Relaxed structures: MnPd2Li

One point defect at a time was put into MnPd2Li: Pd vacancy; Mn-on-Pd antisite; Li vacancy. The perfect cell has 32 atoms. Its lattice was held, and the atoms relaxed.

A neutral Pd vacancy in MnPd2Li (Fm-3m), 32-atom cell, spin-polarized, relaxed in PBEsol:
{"group": "F-43m", "cell": {"a": 12.023}, "sites": [["Li", "16e", 0.1204, 0.1204, 0.8796], ["Li", "16e", 0.1258, 0.1258, 0.3742], ["Mn", "16e", 0.1222, 0.1222, 0.1222], ["Mn", "16e", 0.1261, 0.1261, 0.6261], ["Pd", "4b", 0, 0, 0.5], ["Pd", "4c", 0.25, 0.25, 0.25], ["Pd", "4d", 0.25, 0.25, 0.75], ["Pd", "24f", 0, 0, 0.2535], ["Pd", "24g", 0.0002, 0.25, 0.25]]}

A neutral Mn-on-Pd antisite in MnPd2Li (Fm-3m), 32-atom cell, spin-polarized, relaxed in PBEsol:
{"group": "F-43m", "cell": {"a": 12.023}, "sites": [["Li", "16e", 0.124, 0.124, 0.376], ["Li", "16e", 0.1271, 0.1271, 0.8729], ["Mn", "4a", 0, 0, 0], ["Mn", "16e", 0.1241, 0.1241, 0.6241], ["Mn", "16e", 0.1274, 0.1274, 0.1274], ["Pd", "4b", 0, 0, 0.5], ["Pd", "4c", 0.25, 0.25, 0.25], ["Pd", "4d", 0.25, 0.25, 0.75], ["Pd", "24f", 0, 0, 0.2454], ["Pd", "24g", 0.0005, 0.25, 0.75]]}

A neutral Li vacancy in MnPd2Li (Fm-3m), 32-atom cell, spin-polarized, relaxed in PBEsol:
{"group": "Fm-3m", "cell": {"a": 12.023}, "sites": [["Li", "4b", 0, 0, 0.5], ["Li", "24d", 0, 0.25, 0.25], ["Mn", "8c", 0.25, 0.25, 0.25], ["Mn", "24e", 0, 0, 0.2502], ["Pd", "32f", 0.1229, 0.1229, 0.1229], ["Pd", "32f", 0.1252, 0.1252, 0.3748]]}
